Relaxed structures: AlVO4

The amount of Ti in AlVO4 was varied, by putting it in place of one V atom in cells of 48 and 24 atoms. In each cell the atoms and the lattice relaxed.

AlVO4 (F-43m), relaxed in HISS:
{"group": "F-43m", "cell": {"a": 7.888}, "sites": [["Al", "4d", 0.25, 0.25, 0.75], ["O", "16e", 0.1227, 0.1227, 0.6227], ["V", "4b", 0, 0, 0.5]]}

Ti substituting for V in AlVO4 (F-43m), 12.5% Ti, spin-polarized, relaxed in r2SCAN:
{"group": "F-43m", "cell": {"a": 15.959}, "sites": [["Al", "16e", 0.1233, 0.1233, 0.8767], ["Al", "16e", 0.1251, 0.1251, 0.3749], ["O", "16e", 0.1853, 0.1853, 0.8147], ["O", "16e", 0.1885, 0.1885, 0.3115], ["O", "48h", 0.0604, 0.0604, 0.8127], ["O", "48h", 0.0617, 0.0617, 0.3117], ["Ti", "4d", 0.25, 0.25, 0.75], ["V", "4c", 0.25, 0.25, 0.25], ["V", "24f", 0, 0, 0.2505]]}

Ti substituting for V in AlVO4 (F-43m), 12.5% Ti, spin-polarized, relaxed in PBEsol:
{"group": "F-43m", "cell": {"a": 15.985}, "sites": [["Al", "16e", 0.1234, 0.1234, 0.8766], ["Al", "16e", 0.1252, 0.1252, 0.3748], ["O", "16e", 0.1855, 0.1855, 0.8145], ["O", "16e", 0.1886, 0.1886, 0.3114], ["O", "48h", 0.0603, 0.0603, 0.8126], ["O", "48h", 0.0616, 0.0616, 0.3116], ["Ti", "4d", 0.25, 0.25, 0.75], ["V", "4c", 0.25, 0.25, 0.25], ["V", "24f", 0, 0, 0.2505]]}

Ti substituting for V in AlVO4 (F-43m), 25% Ti, spin-polarized, relaxed in r2SCAN:
{"group": "P-43m", "cell": {"a": 8.009}, "sites": [["Al", "4e", 0.2468, 0.2468, 0.7532], ["O", "4e", 0.3708, 0.3708, 0.6292], ["O", "12i", 0.121, 0.121, 0.6254], ["Ti", "1b", 0.5, 0.5, 0.5], ["V", "3d", 0, 0, 0.5]]}

Ti substituting for V in AlVO4 (F-43m), 25% Ti, spin-polarized, relaxed in PBEsol:
{"group": "P-43m", "cell": {"a": 8.022}, "sites": [["Al", "4e", 0.2471, 0.2471, 0.7529], ["O", "4e", 0.3711, 0.3711, 0.6289], ["O", "12i", 0.1209, 0.1209, 0.6252], ["Ti", "1b", 0.5, 0.5, 0.5], ["V", "3d", 0, 0, 0.5]]}
